Relaxed structures: PtNi3Al4

Films of PtNi3Al4 with (100) faces were cut to different thicknesses. Each has the bulk's composition, and bare surfaces. The in-plane lattice was held at the bulk's, and all atoms relaxed.

PtNi3Al4 (Cmmm), relaxed in PBEsol (Quantum ESPRESSO):
{"group": "Cmmm", "cell": {"a": 5.859, "b": 11.647, "c": 2.9}, "sites": [["Al", "8q", 0.2352, 0.1301, 0.5], ["Ni", "2a", 0, 0, 0], ["Ni", "4i", 0, 0.2565, 0], ["Pt", "2b", 0, 0.5, 0]]}

The (100) surface of PtNi3Al4 (Cmmm), 5.8 Å film, relaxed in PBEsol (Quantum ESPRESSO):
16
Lattice="2.9032 0 0 0 11.6481 0 0 0 18.663" pbc="T T F"
Al 1.452 4.267 6.618
Al 1.452 7.381 6.618
Ni 0 5.824 7.755
Pt 0 0 7.86
Ni 0 2.934 7.964
Ni 0 8.714 7.964
Al 1.452 1.453 9.284
Al 1.452 10.195 9.284
Al 1.452 4.371 9.379
Al 1.452 7.277 9.379
Ni 0 2.89 10.699
Ni 0 8.758 10.699
Pt 0 5.824 10.803
Ni 0 0 10.908
Al 1.452 1.557 12.045
Al 1.452 10.091 12.045

The (100) surface of PtNi3Al4 (Cmmm), 8.7 Å film, relaxed in PBEsol (Quantum ESPRESSO):
24
Lattice="2.9032 0 0 0 11.6481 0 0 0 21.5743" pbc="T T F"
Al 1.452 4.294 6.588
Al 1.452 7.355 6.588
Pt 0 0 7.877
Ni 0 2.866 7.886
Ni 0 5.824 7.866
Ni 0 8.782 7.886
Al 1.452 1.453 9.314
Al 1.452 4.257 9.291
Al 1.452 7.391 9.291
Al 1.452 10.195 9.314
Ni 0 0 10.787
Ni 0 2.854 10.787
Pt 0 5.824 10.787
Ni 0 8.794 10.787
Al 1.452 1.453 12.26
Al 1.452 4.257 12.284
Al 1.452 7.391 12.284
Al 1.452 10.195 12.26
Pt 0 0 13.697
Ni 0 2.866 13.689
Ni 0 5.824 13.708
Ni 0 8.782 13.689
Al 1.452 4.294 14.986
Al 1.452 7.355 14.986

The (100) surface of PtNi3Al4 (Cmmm), 11.6 Å film, relaxed in PBEsol (Quantum ESPRESSO):
32
Lattice="2.9032 0 0 0 11.6481 0 0 0 24.4856" pbc="T T F"
Al 1.452 4.29 6.549
Al 1.452 7.358 6.549
Ni 0 5.824 7.822
Pt 0 0 7.918
Ni 0 2.874 7.874
Ni 0 8.774 7.874
Al 1.452 4.29 9.249
Al 1.452 7.358 9.249
Al 1.452 1.472 9.325
Al 1.452 10.176 9.325
Ni 0 2.952 10.767
Pt 0 5.824 10.777
Ni 0 8.696 10.767
Ni 0 0 10.852
Al 1.452 1.525 12.163
Al 1.452 10.123 12.163
Al 1.452 4.299 12.323
Al 1.452 7.349 12.323
Ni 0 5.824 13.634
Pt 0 0 13.708
Ni 0 2.872 13.718
Ni 0 8.776 13.718
Al 1.452 1.534 15.236
Al 1.452 4.352 15.161
Al 1.452 7.296 15.161
Al 1.452 10.114 15.236
Ni 0 2.95 16.612
Pt 0 5.824 16.568
Ni 0 8.698 16.612
Ni 0 0 16.664
Al 1.452 1.534 17.937
Al 1.452 10.114 17.937

The (100) surface of PtNi3Al4 (Cmmm), 14.6 Å film, relaxed in PBEsol (Quantum ESPRESSO):
40
Lattice="2.9032 0 0 0 11.6481 0 0 0 27.3969" pbc="T T F"
Al 1.452 4.288 6.545
Al 1.452 7.36 6.545
Ni 0 5.824 7.81
Pt 0 0 7.897
Ni 0 2.886 7.873
Ni 0 8.762 7.873
Al 1.452 1.472 9.305
Al 1.452 4.3 9.252
Al 1.452 7.349 9.252
Al 1.452 10.176 9.305
Ni 0 0 10.835
Ni 0 2.946 10.755
Pt 0 5.824 10.816
Ni 0 8.702 10.755
Al 1.452 1.51 12.14
Al 1.452 10.139 12.14
Al 1.452 4.283 12.319
Al 1.452 7.365 12.319
Pt 0 0 13.698
Ni 0 2.821 13.698
Ni 0 5.824 13.698
Ni 0 8.827 13.698
Al 1.452 4.283 15.078
Al 1.452 7.365 15.078
Al 1.452 1.51 15.257
Al 1.452 10.139 15.257
Ni 0 0 16.561
Ni 0 2.946 16.642
Pt 0 5.824 16.58
Ni 0 8.702 16.642
Al 1.452 1.472 18.092
Al 1.452 4.3 18.145
Al 1.452 7.349 18.145
Al 1.452 10.176 18.092
Pt 0 0 19.5
Ni 0 2.886 19.523
Ni 0 8.762 19.523
Ni 0 5.824 19.587
Al 1.452 4.288 20.852
Al 1.452 7.36 20.852
